Computed properties of Sc3InGa2N6 (R3)

Sc3InGa2N6 was built from ScInN2 (P3m1; itself made from InN by substitution) by replacing 66.7% of the In by Ga in an ordered pattern.

How was it computed?
The DFT code relaxed the cell in PBE, with the DFT code's soft PAW datasets, plane waves to 420 eV, Gaussian smearing of 0.02 eV. A copy was also relaxed with the machine-learned potential MACE-MPA-0 and r2SCAN+D3(BJ).

Computing times, on virtual CPUs of a shared Intel Xeon (Granite Rapids) server
Method | k-points | One run
PBE | 5×5×5 | 53 s on 1 CPU
r2SCAN+D3(BJ) | 5×5×5 | 42 s on 1 CPU
MACE-MPA-0 | n/a | under 1 s on 1 CPU
One run is the wall time to compute the 12-atom cell from scratch, at fixed geometry with those k-points, plus any analysis of its bands, orbitals and charges, which differs between methods.

Where are the atoms?
{"space_group": "R3 (No. 146, hexagonal axes)", "abc_angstrom": [5.972, 5.972, 16.061], "angles": [90, 90, 120], "sites": [["N", "3a", 0, 0, 0.7029], ["N", "3a", 0, 0, 0.377], ["N", "3a", 0, 0, 0.0387], ["N", "9b", 0.3047, 0.3309, 0.2035], ["Sc", "9b", 0.003, 0.6644, 0.0033], ["In", "3a", 0, 0, 0.8376], ["Ga", "3a", 0, 0, 0.4999], ["Ga", "3a", 0, 0, 0.1634]]}

What is known of its stability?
At 0 K, PBE finds no imaginary vibration at the zone centre. Its PBE energy of mixing from ScInN2 and ScGaN2 in the P3m1 structure is −8 meV/atom.

What does the calculation predict?
Property | PBE | MACE-MPA-0 | r2SCAN+D3(BJ)
Band gap (eV) | 1.78 | n/a | 2.27
Formation energy (eV/atom) | −0.912 | −0.988 | −1.190
Volume per atom (Å³) | 13.78 | 13.73 | 13.33
Mean static permittivity | 13.6 | n/a | 12.4
Bulk modulus (GPa) | 140 | 116 | 156
Harmonic-mean electron mass (m_e) | 0.204 | n/a | 0.221

In PBE the gap is indirect; the valence edge is mainly N p.